Computed properties of Mg5SnSe4Te2 (Pmm2)

Mg5SnSe4Te2 was derived from Pb5SnSe4Te2 (Pm; itself made from PbSe by substitution) by replacing Pb by Hg, then replacing Hg by Mg.

Method
r2SCAN: meta-GGA DFT (VASP), gave the structure
PBEsol: plane-wave DFT (VASP), relaxed for itself
PET-OMAD-S: machine-learned potential, relaxed for itself

Computing times, on virtual CPUs of a shared AMD EPYC server
Method | k-points | One run
r2SCAN (VASP) | 6×10×6 | 3.5 min on 16 CPUs
PBEsol (VASP) | 6×10×6 | 4.1 min on 4 CPUs
PET-OMAD-S | n/a | under 1 s on 1 CPU
One run is the wall time to compute the 12-atom cell from scratch, at fixed geometry with those k-points, plus any analysis of its bands, orbitals and charges, which differs between methods.

A machine-learned potential finds that this structure, once disturbed, distorts and gains at least 159 meV per atom. The density of states is a broadened average over interpolated bands, and can be 20% or more from the value at the Fermi level itself.

Properties
Property | r2SCAN | PBEsol | PET-OMAD-S
Formation energy (eV/atom) | −0.851 | −0.752 | −0.788
Volume per atom (Å³) | 24.23 | 23.67 | 23.58
Density of states within 0.4 eV of E_F (states/eV per atom) | 0.19 | 0.23 | n/a

It has no band gap in r2SCAN.

Stability
At 0 K, PET-OMAD-S finds it unstable, with imaginary vibration at the zone centre (down to 76i cm⁻¹).

Structure
The crystal is orthorhombic (Pmm2). Its primitive cell in extended XYZ format, in Å:
12
Lattice="6.6968 0 -1.3694 0 3.6206 0 -4.3428 0 12.881" pbc="T T T"
Se 5.432 1.81 2.315
Se -0.679 1.81 7.634
Se 0.333 1.81 11.498
Se 1.675 1.81 1.157
Sn 1.67 0 7.154
Te -3.332 1.81 10.365
Te 2.505 1.81 4.795
Mg -4.208 0 12.549
Mg 0.843 0 3.13
Mg -1.841 0 5.826
Mg -1.038 0 9.754
Mg 3.896 0 0.702